Relaxed structures: Al4P2AsSb

A uniaxial stress strained Al4P2AsSb along [010]. Positive strain is tensile. Indices refer to the conventional cell of the ordered crystal (Cm). On the hexagonal axes of the simpler crystal in which As and Sb aren't told apart, [010] is of the type <11-20>. The atoms and the rest of the lattice relaxed, so that the only stress is the imposed one.

Al4P2AsSb (Cm), -3% uniaxial strain along [010], relaxed in PBE (VASP):
{"group": "Cm", "cell": {"a": 13.518, "b": 3.936, "c": 7.091, "beta": 99.42}, "sites": [["Al", "2a", 0.001, 0.5, 0.5004], ["Al", "2a", 0.0139, 0, 0.0038], ["Al", "2a", 0.2388, 0, 0.7277], ["Al", "2a", 0.2433, 0.5, 0.2611], ["As", "2a", 0.3137, 0, 0.4379], ["P", "2a", 0.06, 0, 0.6836], ["P", "2a", 0.0645, 0.5, 0.1952], ["Sb", "2a", 0.3147, 0.5, 0.9402]]}

Al4P2AsSb (Cm), -1.5% uniaxial strain along [010], relaxed in PBE (VASP):
{"group": "Cm", "cell": {"a": 13.496, "b": 3.997, "c": 7.059, "beta": 99.72}, "sites": [["Al", "2a", 0.0012, 0.5, 0.5008], ["Al", "2a", 0.0142, 0, 0.0044], ["Al", "2a", 0.2391, 0, 0.7288], ["Al", "2a", 0.2436, 0.5, 0.2623], ["As", "2a", 0.3134, 0, 0.4371], ["P", "2a", 0.0598, 0, 0.6827], ["P", "2a", 0.0644, 0.5, 0.1944], ["Sb", "2a", 0.3144, 0.5, 0.9395]]}

Al4P2AsSb (Cm), +1.5% uniaxial strain along [010], relaxed in PBE (VASP):
{"group": "Cm", "cell": {"a": 13.455, "b": 4.119, "c": 6.993, "beta": 100.36}, "sites": [["Al", "2a", 0.0015, 0.5, 0.5017], ["Al", "2a", 0.0147, 0, 0.0054], ["Al", "2a", 0.2397, 0, 0.731], ["Al", "2a", 0.2442, 0.5, 0.2645], ["As", "2a", 0.3126, 0, 0.4354], ["P", "2a", 0.0593, 0, 0.681], ["P", "2a", 0.064, 0.5, 0.1931], ["Sb", "2a", 0.3138, 0.5, 0.9379]]}

Al4P2AsSb (Cm), +3% uniaxial strain along [010], relaxed in PBE (VASP):
{"group": "Cm", "cell": {"a": 13.435, "b": 4.18, "c": 6.958, "beta": 100.7}, "sites": [["Al", "2a", 0.2555, 0, 0.7344], ["Al", "2a", 0.26, 0.5, 0.268], ["Al", "2a", 0.485, 0.5, 0.9941], ["Al", "2a", 0.4983, 0, 0.4979], ["As", "2a", 0.1877, 0.5, 0.5654], ["P", "2a", 0.4361, 0, 0.8075], ["P", "2a", 0.4409, 0.5, 0.3198], ["Sb", "2a", 0.1865, 0, 0.0629]]}

Al4P2AsSb (Cm), +3% uniaxial strain along [010], other dimensions held, relaxed in PBE (VASP):
{"group": "Cm", "cell": {"a": 13.475, "b": 4.18, "c": 7.026, "beta": 100.03}, "sites": [["Al", "2a", 0.0017, 0.5, 0.5022], ["Al", "2a", 0.0147, 0, 0.0059], ["Al", "2a", 0.2401, 0, 0.7319], ["Al", "2a", 0.2445, 0.5, 0.2651], ["As", "2a", 0.3122, 0, 0.4346], ["P", "2a", 0.0594, 0, 0.6808], ["P", "2a", 0.0641, 0.5, 0.1927], ["Sb", "2a", 0.3133, 0.5, 0.9368]]}
